Relaxed structures: Pt3NiAl6

In Pt3NiAl6, one Pt atom in 9 (site 2 of 3) was replaced by Cu, Pd or Au. All runs used one cell of 30 atoms, in which the atoms and the lattice relaxed.

Cu substituting for Pt (site 2 of 3) in Pt3NiAl6 (P3m1), 1 in 9, relaxed in PBEsol:
{"group": "P31m", "cell": {"a": 7.199, "c": 10.183}, "sites": [["Al", "1a", 0, 0, 0.1748], ["Al", "1a", 0, 0, 0.6875], ["Al", "2b", "1/3", "2/3", 0.1704], ["Al", "2b", "1/3", "2/3", 0.6861], ["Al", "3c", 0, 0.3325, 0.8271], ["Al", "3c", 0, 0.3349, 0.321], ["Al", "3c", 0, 0.6658, 0.5046], ["Al", "3c", 0, 0.6658, 0.989], ["Cu", "1a", 0, 0, 0.4244], ["Ni", "1a", 0, 0, 0.9243], ["Ni", "2b", "1/3", "2/3", 0.9233], ["Pt", "2b", "1/3", "2/3", 0.4168], ["Pt", "3c", 0, 0.3278, 0.5816], ["Pt", "3c", 0, 0.3314, 0.0754]]}

Pd substituting for Pt (site 2 of 3) in Pt3NiAl6 (P3m1), 1 in 9, relaxed in PBEsol:
{"group": "P31m", "cell": {"a": 7.2, "c": 10.229}, "sites": [["Al", "1a", 0, 0, 0.3128], ["Al", "1a", 0, 0, 0.8279], ["Al", "2b", "1/3", "2/3", 0.3131], ["Al", "2b", "1/3", "2/3", 0.829], ["Al", "3c", 0, 0.3331, 0.1723], ["Al", "3c", 0, 0.3338, 0.6797], ["Al", "3c", 0, 0.6666, 0.4966], ["Al", "3c", 0, 0.6666, 0.0107], ["Ni", "1a", 0, 0, 0.0759], ["Ni", "2b", "1/3", "2/3", 0.0762], ["Pd", "1a", 0, 0, 0.5797], ["Pt", "2b", "1/3", "2/3", 0.5829], ["Pt", "3c", 0, 0.3324, 0.4156], ["Pt", "3c", 0, 0.3332, 0.9255]]}

Au substituting for Pt (site 2 of 3) in Pt3NiAl6 (P3m1), 1 in 9, relaxed in PBEsol:
{"group": "P31m", "cell": {"a": 7.222, "c": 10.246}, "sites": [["Al", "1a", 0, 0, 0.31], ["Al", "1a", 0, 0, 0.8344], ["Al", "2b", "1/3", "2/3", 0.3126], ["Al", "2b", "1/3", "2/3", 0.8305], ["Al", "3c", 0, 0.3335, 0.1721], ["Al", "3c", 0, 0.3447, 0.6811], ["Al", "3c", 0, 0.6627, 0.4903], ["Al", "3c", 0, 0.6665, 0.0112], ["Au", "1a", 0, 0, 0.5879], ["Ni", "1a", 0, 0, 0.0763], ["Ni", "2b", "1/3", "2/3", 0.0768], ["Pt", "2b", "1/3", "2/3", 0.5825], ["Pt", "3c", 0, 0.33, 0.4154], ["Pt", "3c", 0, 0.3335, 0.9255]]}
